Relaxed structures: Mn2AgSnS4

In Mn2AgSnS4, every Ag atom was replaced by Cu or Au. Each began in the structure of Mn2AgSnS4, and the atoms and the lattice relaxed within its symmetry.

Mn2AgSnS4 (I-42m), spin-polarized, relaxed in PBEsol (GPAW):
{"group": "I-42m", "cell": {"a": 5.519, "c": 11.445}, "sites": [["Ag", "2a", 0, 0, 0], ["Mn", "4d", 0, 0.5, 0.25], ["S", "8i", 0.2438, 0.2438, 0.8589], ["Sn", "2b", 0, 0, 0.5]]}

Mn2CuSnS4 (I-42m), held on the lattice of Mn2AgSnS4, spin-polarized, relaxed in PBEsol (GPAW):
{"group": "I-42m", "cell": {"a": 5.519, "c": 11.447}, "sites": [["Cu", "2a", 0, 0, 0], ["Mn", "4d", 0, 0.5, 0.25], ["S", "8i", 0.2252, 0.2252, 0.8675], ["Sn", "2b", 0, 0, 0.5]]}
